Relaxed structures: Ge3Si7

One point defect at a time was put into Ge3Si7: Si vacancy (site 3 of 7); Ge-on-Si antisite (site 4 of 7); Ge-on-Si antisite (site 7 of 7). The perfect cell has 30 atoms. Its lattice was held, and the atoms relaxed.

A neutral Si vacancy (site 3 of 7) in Ge3Si7 (Cm), 30-atom cell, relaxed in PBE (GPAW):
29
Lattice="6.5145 5.8932 -0.0014 -6.5145 5.8932 0.0014 -4.7396 0 8.3747" pbc="T T T"
Ge -1.757 9.822 0.894
Ge -1.754 1.969 0.972
Ge -1.754 5.889 0.972
Si 0.672 1.964 1.23
Si 0.672 5.893 1.23
Si 0.666 9.822 1.268
Si 1.19 3.929 2.464
Si -5.229 5.879 2.493
Si 1.286 7.872 2.492
Si -3.001 9.822 2.985
Si -2.921 2.041 3.12
Si -2.921 5.816 3.12
Si 4.099 5.894 4.207
Si -2.416 7.856 4.208
Ge -0.226 3.929 4.497
Ge -6.516 5.891 4.572
Ge -0.002 7.86 4.57
Si -5.862 3.929 5.834
Si 0.57 5.857 5.808
Si -5.945 7.893 5.81
Si -3.518 3.929 6.146
Si 2.928 5.866 6.272
Si -3.587 7.885 6.274
Si -3.014 1.98 7.456
Si -3.014 5.878 7.456
Si -2.998 9.822 7.524
Ge -0.624 5.906 7.928
Ge -7.138 7.845 7.93
Ge -7.093 3.929 7.953

A neutral Ge-on-Si antisite (site 4 of 7) in Ge3Si7 (Cm), 30-atom cell, relaxed in PBE (GPAW):
30
Lattice="6.5145 5.8932 -0.0014 -6.5145 5.8932 0.0014 -4.7396 0 8.3747" pbc="T T T"
Ge -1.754 1.966 0.893
Ge -1.754 5.892 0.893
Ge -1.798 9.822 0.894
Si 0.647 1.972 1.248
Si 0.647 5.886 1.248
Ge 0.647 9.822 1.248
Si 1.212 3.929 2.472
Si -5.287 5.928 2.493
Si 1.228 7.822 2.492
Si -2.976 1.961 2.989
Si -2.976 5.896 2.989
Si -2.993 9.822 2.997
Si -2.417 3.929 4.21
Si 4.107 5.894 4.207
Si -2.407 7.856 4.208
Ge -0.012 3.929 4.574
Ge -6.516 5.898 4.587
Ge -0.001 7.853 4.585
Si -5.884 3.929 5.843
Si 0.615 5.887 5.849
Si -5.9 7.864 5.851
Si -3.562 3.929 6.289
Si 2.945 5.895 6.276
Si -3.57 7.856 6.277
Si -3.007 1.96 7.514
Si -3.007 5.898 7.514
Si -2.982 9.822 7.477
Ge -7.115 3.929 7.922
Ge -0.619 5.897 7.929
Ge -7.134 7.854 7.93

A neutral Ge-on-Si antisite (site 7 of 7) in Ge3Si7 (Cm), 30-atom cell, relaxed in PBE (GPAW):
30
Lattice="6.5145 5.8932 -0.0014 -6.5145 5.8932 0.0014 -4.7396 0 8.3747" pbc="T T T"
Ge -1.764 1.964 0.904
Ge -1.745 5.89 0.896
Ge -1.745 9.825 0.896
Si 0.627 1.964 1.287
Si 0.652 5.888 1.251
Si 0.652 9.827 1.251
Si 1.219 3.931 2.48
Si -5.296 5.891 2.482
Si 1.213 7.858 2.468
Si -2.995 1.964 2.991
Si -2.98 5.899 2.984
Si -2.98 9.816 2.984
Si -2.419 3.933 4.2
Si 4.096 5.889 4.199
Si -2.407 7.858 4.211
Ge -0.012 3.93 4.577
Ge -6.527 5.892 4.579
Ge -0.001 7.858 4.575
Si -5.903 3.932 5.845
Si 0.611 5.89 5.844
Si -5.886 7.858 5.837
Si -3.579 3.964 6.265
Si -3.562 7.858 6.285
Si -3.579 11.751 6.265
Ge -3.002 1.964 7.515
Si -3.002 5.9 7.516
Si -3.002 9.815 7.516
Ge -7.125 3.928 7.933
Ge -0.611 5.894 7.931
Ge -7.081 7.858 7.933
